Computed properties of RbHSe (P21/m)

This crystal was derived from NaHSe (P21/m) by replacing Na by Rb.

Method
We optimised the atoms and lattice with plane-wave HSE06 in VASP, keeping the symmetry. We then ran rSCAN (VASP) on the result. For comparison we relaxed it with r2SCAN (VASP) and the machine-learned potential PET-OMAD-S.

Computing times, on virtual CPUs of a shared Intel Xeon server
Method | k-points | One run
HSE06 (VASP) | 5×4×3 | 5.1 min on 6 CPUs
r2SCAN (VASP) | 6×5×4 | 2.3 min on 1 CPU
rSCAN (VASP) | 6×5×4 | 4.6 min on 1 CPU
DD-RSH-CAM (VASP) | 3×3×2 | 3.7 min on 1 CPU
PET-OMAD-S | n/a | under 1 s on 1 CPU
One run is the wall time to compute the 6-atom cell from scratch, at fixed geometry with those k-points, plus any analysis of its bands, orbitals and charges, which differs between methods. One run of DD-RSH-CAM (VASP) leaves out the run for its permittivity. Semilocal runs correct the energies, forces and stresses of HSE06 (VASP) for a coarse k-mesh, and a single run's time leaves them out.

Properties
Property | HSE06 | r2SCAN | PET-OMAD-S | rSCAN
Band gap (eV) | 3.64 | 3.15 | n/a | 3.05
Formation energy (eV/atom) | −0.776 | −0.829 | −0.687 | n/a
Volume per atom (Å³) | 30.15 | 29.40 | 28.05 | n/a
Harmonic-mean electron mass (m_e) | n/a | 0.360 | n/a | 0.357
Harmonic-mean hole mass (m_e) | n/a | 0.96 | n/a | 0.98
Highest TO phonon at Γ (cm⁻¹) | n/a | n/a | 2277 | n/a

In HSE06 the gap is direct; the valence edge is mainly Se p; the conduction edge is mainly Se s and Rb s. The hybrid DD-RSH-CAM in the program VASP disagrees on the band gap, giving 5.07 eV.

Stability
At 0 K, PBEsol in the program Quantum ESPRESSO finds almost no stiffness against one strain, though r2SCAN finds no imaginary vibration at the zone centre.

Structure
{"space_group": "P21/m (No. 11)", "abc_angstrom": [4.738, 5.412, 7.192], "angles": [90, 101.23, 90], "sites": [["H", "2e", 0.4753, 0.75, 0.112], ["Rb", "2e", 0.2423, 0.25, 0.2563], ["Se", "2e", 0.2497, 0.25, 0.752]]}